Monoclinic NaLaZn3CdP4 from first principles

NaLaZn3CdP4 was built from NaLaCd4P4 (P2/m; itself made from CaCd2As2 by substitution) by replacing 75% of the Cd by Zn in an ordered pattern.

PBEsol: plane-wave DFT (VASP), gave the structure
HSE06@PBE: hybrid DFT (GPAW), at the PBEsol geometry
PET-MAD-S 1.6: machine-learned potential, relaxed for itself

Computing times, on virtual CPUs of a shared server
Method | k-points | One run
PBEsol (VASP) | 4×6×3 | not given
HSE06@PBE (GPAW) | 2×3×2 | 2.3 min on 2 CPUs
PET-MAD-S 1.6 | n/a | under 1 s on 1 CPU
One run is the wall time to compute the 10-atom cell from scratch, at fixed geometry with those k-points, plus any analysis of its bands, orbitals and charges, which differs between methods.

The formation energy's elemental references include orthorhombic P.

Band gap (eV): PBEsol gives 0.51, HSE06@PBE gives 1.15
Formation energy (eV/atom): PBEsol gives −0.548, PET-MAD-S 1.6 gives −0.699
Volume per atom (Å³): PBEsol gives 19.83, PET-MAD-S 1.6 gives 20.43
Bulk modulus (GPa): PET-MAD-S 1.6 gives 64
Harmonic-mean electron mass (m_e): PBEsol gives 0.314
Harmonic-mean hole mass (m_e): PBEsol gives 0.29

In PBEsol the gap is direct; the valence edge is mainly P p.

At 0 K, PET-MAD-S 1.6 finds no imaginary vibration in a supercell of 40 atoms. Its PBEsol energy of mixing from NaLaCd4P4 and NaLaZn4P4 in the P2/m structure is +22 meV/atom.

The crystal is monoclinic (Pm). Its primitive cell in POSCAR format:
NaLaZn3CdP4
1.0
6.908 0 -0.0129
0 4.0975 0
-0.0161 0 7.0063
Na P Cd Zn La
1 4 1 3 1
Direct
0.9934 0 0.0012
0.7499 0 0.6646
0.257 0.5 0.8455
0.727 0.5 0.1698
0.2583 0 0.3202
0.3695 0 0.67
0.6364 0.5 0.8376
0.3691 0.5 0.1649
0.6348 0 0.3281
0.0047 0.5 0.498